Relaxed structures: GaAlS3

Films of GaAlS3 with (010) faces were cut to different thicknesses. Each has the bulk's composition, and bare surfaces. Indices refer to the conventional cell of the ordered crystal (Cc). The in-plane lattice was held at the bulk's, and all atoms relaxed.

The (010) surface of GaAlS3 (Cc), 6.4 Å film, relaxed in r2SCAN (VASP) (doubtful):
20
Lattice="9.6927 0.0176 0 -0.8695 6.9777 0 0 0 17.4691" pbc="T T F"
S 5.067 6.38 6.284
S 7.572 2.751 6.446
S 0.853 4.609 6.37
Al 6.207 4.647 7.166
Ga -0.356 6.111 7.356
Al 6.166 1.266 7.491
Ga -0.111 2.931 7.522
S 1.457 1.175 7.607
S 4.59 3.018 7.634
S 7.582 5.737 8.567
S 2.736 5.728 8.902
S -0.257 3.009 9.835
S 6.303 1.184 9.862
Ga 4.735 2.94 9.947
Al 1.32 1.257 9.978
Ga 4.491 6.119 10.113
Al 1.361 4.638 10.303
S 2.726 2.742 11.024
S 5.699 4.618 11.099
S 0.221 6.371 11.185

The (010) surface of GaAlS3 (Cc), 6.4 Å film, relaxed in PBEsol (VASP):
20
Lattice="9.5907 0.0002 0 -0.8728 6.924 0 0 0 17.4691" pbc="T T F"
S 5.022 6.31 6.271
S 7.485 2.726 6.425
S 0.836 4.598 6.381
Al 6.139 4.589 7.201
Ga -0.379 6.071 7.409
Al 6.104 1.237 7.505
Ga -0.113 2.912 7.528
S 1.474 1.18 7.598
S 4.498 2.968 7.638
S 7.483 5.66 8.662
S 2.688 5.659 8.807
S -0.297 2.968 9.831
S 6.269 1.18 9.871
Ga 4.682 2.912 9.942
Al 1.309 1.237 9.964
Ga 4.416 6.071 10.06
Al 1.343 4.589 10.268
S 2.69 2.726 11.044
S 5.631 4.598 11.088
S 0.227 6.31 11.198

The (010) surface of GaAlS3 (Cc), 9.6 Å film, relaxed in r2SCAN (VASP) (doubtful):
30
Lattice="9.6927 0.0176 0 -0.8695 6.9777 0 0 0 20.6712" pbc="T T F"
S 5.18 6.246 5.679
S 0.79 4.546 6.203
S 7.539 2.615 6.567
Al 6.029 4.578 6.908
Al 6.765 0.591 7.286
Ga -0.021 2.867 7.456
S 4.257 3.559 7.719
Ga -0.253 5.78 7.681
S 1.41 1.013 7.778
S 7.264 5.981 8.241
S -0.303 3.979 9.485
S 6.237 1.125 9.557
Ga 4.924 2.987 9.72
S 2.554 6.032 9.716
Al 1.975 0.796 9.99
Al 1.54 4.285 10.681
S 2.988 2.543 10.956
Ga 4.489 6.476 10.952
S 5.802 4.614 11.114
S 0.132 0.49 11.186
S 7.698 2.492 12.431
S 0.976 4.502 12.893
S 4.692 0.07 12.952
Ga 0.182 2.291 12.991
Ga -0.456 6.356 13.215
Al 6.331 4.079 13.385
Al 6.464 1.089 13.764
S 7.104 6.104 14.104
S 1.224 1.057 14.469
S 5.614 2.757 14.993

The (010) surface of GaAlS3 (Cc), 9.6 Å film, relaxed in PBEsol (VASP):
30
Lattice="9.5907 0.0002 0 -0.8728 6.924 0 0 0 20.6712" pbc="T T F"
S 5.098 6.17 5.686
S 0.802 4.525 6.244
S 7.457 2.589 6.551
Al 5.953 4.511 6.934
Al 6.666 0.577 7.303
Ga -0.023 2.85 7.491
S 4.162 3.485 7.731
Ga -0.265 5.742 7.719
S 1.424 1.022 7.779
S 7.156 5.923 8.3
S -0.347 3.944 9.517
S 6.221 1.13 9.583
S 2.543 5.97 9.644
Ga 4.867 2.957 9.731
Al 1.966 0.785 9.999
Al 1.53 4.247 10.673
Ga 4.431 6.419 10.94
S 2.979 2.508 11.027
S 5.784 4.592 11.088
S 0.089 0.482 11.155
S 7.593 2.461 12.371
S 4.599 0.023 12.941
S 0.987 4.484 12.892
Ga 0.172 2.28 12.952
Ga -0.459 6.312 13.18
Al 6.23 4.039 13.368
Al 6.389 1.049 13.737
S 7.02 6.051 14.12
S 1.239 1.063 14.427
S 5.535 2.708 14.985

The (010) surface of GaAlS3 (Cc), 12.8 Å film, relaxed in r2SCAN (VASP):
40
Lattice="9.6927 0.0176 0 -0.8695 6.9777 0 0 0 23.8733" pbc="T T F"
S 5.17 6.213 5.598
S 0.822 4.49 6.183
S 7.558 2.591 6.498
Al 6.032 4.547 6.828
Al 6.785 0.565 7.183
Ga 0.007 2.809 7.426
S 4.233 3.569 7.646
S 1.449 0.956 7.722
Ga -0.224 5.722 7.663
S 7.272 5.956 8.136
S -0.313 3.924 9.446
S 6.245 1.136 9.47
Ga 4.851 2.94 9.636
S 2.542 5.976 9.821
Al 1.916 0.737 9.957
Al 1.479 4.195 10.731
S 2.964 2.479 10.929
S 5.866 4.625 10.943
Ga 4.536 6.513 10.887
S 0.042 0.309 10.988
S 4.889 0.318 12.885
S 7.81 2.488 12.945
S 1.019 4.617 12.93
Ga -0.31 6.505 12.986
Al 6.325 4.204 13.142
Al 6.763 0.746 13.916
S 7.388 5.984 14.052
Ga 0.004 2.931 14.238
S 1.399 1.128 14.403
S 4.533 3.933 14.427
S 2.426 5.947 15.738
S 6.295 0.965 16.151
S 9.079 3.578 16.228
Ga 4.622 5.73 16.21
Ga 4.853 2.817 16.447
Al 1.938 0.556 16.691
Al 1.186 4.538 17.045
S 2.712 2.583 17.376
S 5.669 4.499 17.69
S 0.323 6.204 18.276

The (010) surface of GaAlS3 (Cc), 12.8 Å film, relaxed in PBEsol (VASP):
40
Lattice="9.5907 0.0002 0 -0.8728 6.924 0 0 0 23.8733" pbc="T T F"
S 5.076 6.137 5.623
S 0.829 4.468 6.219
S 7.469 2.565 6.486
Al 5.95 4.482 6.869
Al 6.683 0.553 7.213
Ga -0.001 2.789 7.453
S 1.459 0.963 7.73
S 4.139 3.496 7.68
Ga -0.233 5.684 7.702
S 7.166 5.901 8.202
S 6.236 1.146 9.513
S -0.359 3.89 9.47
Ga 4.797 2.911 9.674
S 2.53 5.916 9.767
Al 1.898 0.728 9.973
Al 1.458 4.161 10.732
S 5.846 4.603 10.934
Ga 4.485 6.462 10.893
S 0.004 0.276 10.975
S 2.946 2.444 11.007
S 4.799 0.277 12.898
S 7.742 2.444 12.866
S 1.051 4.603 12.94
Ga -0.31 6.462 12.98
Al 6.253 4.161 13.142
Al 6.693 0.728 13.9
S 7.325 5.916 14.106
Ga 0.002 2.91 14.2
S 1.441 1.146 14.361
S 4.437 3.89 14.403
S 2.371 5.901 15.671
S 6.254 0.963 16.143
S 8.935 3.496 16.193
Ga 4.562 5.684 16.171
Ga 4.795 2.789 16.421
Al 1.887 0.553 16.66
Al 1.155 4.482 17.004
S 2.674 2.565 17.388
S 5.624 4.468 17.654
S 0.281 6.137 18.251
